Relaxed structures: KTlO

A uniaxial stress strained KTlO along [100]. Positive strain is tensile. The atoms and the rest of the lattice relaxed, so that the only stress is the imposed one.

KTlO (C2/m), relaxed in N12 (VASP):
{"group": "C2/m", "cell": {"a": 13.011, "b": 3.645, "c": 6.299, "beta": 107.2}, "sites": [["K", "4i", 0.1327, 0, 0.3471], ["O", "4i", 0.2498, 0.5, 0.2185], ["Tl", "4i", 0.1384, 0.5, 0.8484]]}

KTlO (C2/m), relaxed in vdW-DF (SIESTA):
{"group": "C2/m", "cell": {"a": 13.237, "b": 3.785, "c": 6.491, "beta": 108.2}, "sites": [["K", "4i", 0.1344, 0, 0.3434], ["O", "4i", 0.2489, 0, 0.7743], ["Tl", "4i", 0.1353, 0.5, 0.8447]]}

KTlO (C2/m), -0.8% uniaxial strain along [100], relaxed in HSE06 (VASP):
{"group": "C2/m", "cell": {"a": 12.952, "b": 3.646, "c": 6.326, "beta": 106.74}, "sites": [["K", "4i", 0.13, 0, 0.3495], ["O", "4i", 0.2492, 0.5, 0.2126], ["Tl", "4i", 0.1386, 0.5, 0.8502]]}

KTlO (C2/m), -0.8% uniaxial strain along [100], relaxed in PBEsol (VASP):
{"group": "C2/m", "cell": {"a": 12.724, "b": 3.611, "c": 6.24, "beta": 106.7}, "sites": [["K", "4i", 0.1289, 0, 0.3472], ["O", "4i", 0.2498, 0, 0.782], ["Tl", "4i", 0.1361, 0.5, 0.8487]]}

KTlO (C2/m), -0.8% uniaxial strain along [100], relaxed in r2SCAN (VASP):
{"group": "C2/m", "cell": {"a": 12.865, "b": 3.632, "c": 6.263, "beta": 106.6}, "sites": [["K", "4i", 0.1294, 0, 0.3486], ["O", "4i", 0.2496, 0.5, 0.2161], ["Tl", "4i", 0.1369, 0.5, 0.8487]]}

KTlO (C2/m), -0.8% uniaxial strain along [100], relaxed in N12 (VASP):
{"group": "C2/m", "cell": {"a": 12.91, "b": 3.65, "c": 6.299, "beta": 106.94}, "sites": [["K", "4i", 0.1324, 0, 0.3481], ["O", "4i", 0.2497, 0.5, 0.2181], ["Tl", "4i", 0.1378, 0.5, 0.8494]]}

KTlO (C2/m), -0.8% uniaxial strain along [100], relaxed in vdW-DF (SIESTA):
{"group": "C2/m", "cell": {"a": 13.131, "b": 3.792, "c": 6.49, "beta": 107.91}, "sites": [["K", "4i", 0.134, 0, 0.3448], ["O", "4i", 0.2492, 0, 0.7747], ["Tl", "4i", 0.1348, 0.5, 0.8457]]}

KTlO (C2/m), +0.8% uniaxial strain along [100], relaxed in HSE06 (VASP):
{"group": "C2/m", "cell": {"a": 13.161, "b": 3.637, "c": 6.321, "beta": 107.31}, "sites": [["K", "4i", 0.1308, 0, 0.347], ["O", "4i", 0.2495, 0.5, 0.2134], ["Tl", "4i", 0.1397, 0.5, 0.8484]]}

KTlO (C2/m), +0.8% uniaxial strain along [100], relaxed in PBEsol (VASP):
{"group": "C2/m", "cell": {"a": 12.93, "b": 3.599, "c": 6.239, "beta": 107.35}, "sites": [["K", "4i", 0.1295, 0, 0.3441], ["O", "4i", 0.2493, 0, 0.7809], ["Tl", "4i", 0.1371, 0.5, 0.8466]]}

KTlO (C2/m), +0.8% uniaxial strain along [100], relaxed in r2SCAN (VASP):
{"group": "C2/m", "cell": {"a": 13.072, "b": 3.62, "c": 6.259, "beta": 107.18}, "sites": [["K", "4i", 0.13, 0, 0.3459], ["O", "4i", 0.2499, 0, 0.7829], ["Tl", "4i", 0.1379, 0.5, 0.847]]}

KTlO (C2/m), +0.8% uniaxial strain along [100], relaxed in N12 (VASP):
{"group": "C2/m", "cell": {"a": 13.118, "b": 3.641, "c": 6.297, "beta": 107.42}, "sites": [["K", "4i", 0.1331, 0, 0.3461], ["O", "4i", 0.2499, 0.5, 0.2189], ["Tl", "4i", 0.1391, 0.5, 0.8477]]}

KTlO (C2/m), +0.8% uniaxial strain along [100], relaxed in vdW-DF (SIESTA):
{"group": "C2/m", "cell": {"a": 13.343, "b": 3.78, "c": 6.49, "beta": 108.44}, "sites": [["K", "4i", 0.1348, 0, 0.3425], ["O", "4i", 0.2488, 0, 0.774], ["Tl", "4i", 0.1359, 0.5, 0.844]]}

KTlO (C2/m), +1.6% uniaxial strain along [100], relaxed in HSE06 (VASP):
{"group": "C2/m", "cell": {"a": 13.266, "b": 3.633, "c": 6.32, "beta": 107.48}, "sites": [["K", "4i", 0.1313, 0, 0.3461], ["O", "4i", 0.2499, 0.5, 0.214], ["Tl", "4i", 0.1402, 0.5, 0.848]]}

KTlO (C2/m), +1.6% uniaxial strain along [100], relaxed in PBEsol (VASP):
{"group": "C2/m", "cell": {"a": 13.032, "b": 3.594, "c": 6.238, "beta": 107.66}, "sites": [["K", "4i", 0.1298, 0, 0.3427], ["O", "4i", 0.2492, 0, 0.7804], ["Tl", "4i", 0.1377, 0.5, 0.8456]]}

KTlO (C2/m), +1.6% uniaxial strain along [100], relaxed in r2SCAN (VASP):
{"group": "C2/m", "cell": {"a": 13.176, "b": 3.615, "c": 6.258, "beta": 107.43}, "sites": [["K", "4i", 0.1304, 0, 0.3447], ["O", "4i", 0.2497, 0, 0.7825], ["Tl", "4i", 0.1385, 0.5, 0.8463]]}

KTlO (C2/m), +1.6% uniaxial strain along [100], relaxed in N12 (VASP):
{"group": "C2/m", "cell": {"a": 13.223, "b": 3.637, "c": 6.296, "beta": 107.64}, "sites": [["K", "4i", 0.1336, 0, 0.3451], ["O", "4i", 0.25, 0.5, 0.2193], ["Tl", "4i", 0.1397, 0.5, 0.8469]]}

KTlO (C2/m), +1.6% uniaxial strain along [100], relaxed in vdW-DF (SIESTA):
{"group": "C2/m", "cell": {"a": 13.45, "b": 3.774, "c": 6.491, "beta": 108.69}, "sites": [["K", "4i", 0.1353, 0, 0.3413], ["O", "4i", 0.2486, 0, 0.7735], ["Tl", "4i", 0.1364, 0.5, 0.8431]]}

KTlO (C2/m), +1.6% uniaxial strain along [100], other dimensions held, relaxed in HSE06 (VASP):
{"group": "C2/m", "cell": {"a": 13.266, "b": 3.641, "c": 6.335, "beta": 107.35}, "sites": [["K", "4i", 0.1315, 0, 0.3469], ["O", "4i", 0.2495, 0.5, 0.2135], ["Tl", "4i", 0.1405, 0.5, 0.8485]]}

KTlO (C2/m), +1.6% uniaxial strain along [100], other dimensions held, relaxed in PBEsol (VASP):
{"group": "C2/m", "cell": {"a": 13.032, "b": 3.605, "c": 6.248, "beta": 107.25}, "sites": [["K", "4i", 0.1301, 0, 0.3444], ["O", "4i", 0.2496, 0, 0.781], ["Tl", "4i", 0.1382, 0.5, 0.8469]]}

KTlO (C2/m), +1.6% uniaxial strain along [100], other dimensions held, relaxed in r2SCAN (VASP):
{"group": "C2/m", "cell": {"a": 13.176, "b": 3.626, "c": 6.269, "beta": 107.15}, "sites": [["K", "4i", 0.1306, 0, 0.346], ["O", "4i", 0.2499, 0.5, 0.2169], ["Tl", "4i", 0.1389, 0.5, 0.8472]]}

KTlO (C2/m), +1.6% uniaxial strain along [100], other dimensions held, relaxed in N12 (VASP):
{"group": "C2/m", "cell": {"a": 13.223, "b": 3.646, "c": 6.307, "beta": 107.44}, "sites": [["K", "4i", 0.1338, 0, 0.346], ["O", "4i", 0.2497, 0.5, 0.2189], ["Tl", "4i", 0.14, 0.5, 0.8476]]}

KTlO (C2/m), +1.6% uniaxial strain along [100], other dimensions held, relaxed in vdW-DF (SIESTA):
{"group": "C2/m", "cell": {"a": 13.449, "b": 3.785, "c": 6.501, "beta": 108.46}, "sites": [["K", "4i", 0.1356, 0, 0.3423], ["O", "4i", 0.2487, 0, 0.7737], ["Tl", "4i", 0.1367, 0.5, 0.844]]}
